Computed properties of Ga4SeS5 (Cm)

This crystal was derived from Ga2S3 (Cmc21) by replacing 16.7% of the S by Se in an ordered pattern.

Method
Structure relaxed by r2SCAN+D3(BJ) in a DFT program. Relaxed separately: the hybrid HSE06+D3(BJ) and rVV10.

Computing times, on virtual CPUs of a shared AMD EPYC server
Method | k-points | One run
r2SCAN+D3(BJ) | 7×5×7 | 3 min on 1 CPU
rVV10 | 7×5×7 | 1.9 min on 1 CPU
HSE06+D3(BJ) | 4×3×4 | 2.8 min on 2 CPUs
One run is the wall time to compute the 10-atom cell from scratch, at fixed geometry with those k-points, plus any analysis of its bands, orbitals and charges, which differs between methods. Semilocal runs correct the energies, forces and stresses of HSE06+D3(BJ) for a coarse k-mesh, and a single run's time leaves them out.

The formation energy's elemental references include the S8 molecule. HSE06+D3(BJ): In tests on layered crystals, this functional made a layer's own lattice about 1% too small, and put the layers about 3% too close. The HSE06+D3(BJ) k-mesh is coarse, which can put its gap about 0.05 eV off.

Structure
The crystal is monoclinic (Cm). Its primitive cell in extended XYZ format, in Å:
10
Lattice="3.6654 0 0 0 0.0513 5.9969 1.8327 -9.3497 -0.0785" pbc="T T T"
Se 1.833 -7.377 5.245
S 3.665 -2.016 2.176
S 1.833 -5.071 1.762
S 3.665 -4.18 4.75
S 1.833 -1.265 4.953
S 3.665 -8.029 1.991
Ga 1.833 -7.062 2.933
Ga 3.665 -2.207 5.946
Ga 1.833 -3.115 3.277
Ga 3.665 -6.139 0.319

Stability
At 0 K, r2SCAN+D3(BJ) finds no imaginary vibration at the zone centre. Its r2SCAN+D3(BJ) energy of mixing from Ga2S3 and Ga2Se3 in the Cmc21 structure is +8 meV/atom.

Properties
Band gap (eV): r2SCAN+D3(BJ) gives 1.84, HSE06+D3(BJ) gives 2.43, rVV10 gives 0.96
Formation energy (eV/atom): r2SCAN+D3(BJ) gives −0.783, HSE06+D3(BJ) gives −0.812, rVV10 gives −0.662
Volume per atom (Å³): r2SCAN+D3(BJ) gives 20.55, HSE06+D3(BJ) gives 19.80, rVV10 gives 21.49
Bulk modulus (GPa): rVV10 gives 41
Harmonic-mean electron mass (m_e): r2SCAN+D3(BJ) gives 0.284, rVV10 gives 0.145

In r2SCAN+D3(BJ) the gap is nearly direct; the valence edge is mainly Se p and S p; the conduction edge is mainly Ga s and S p.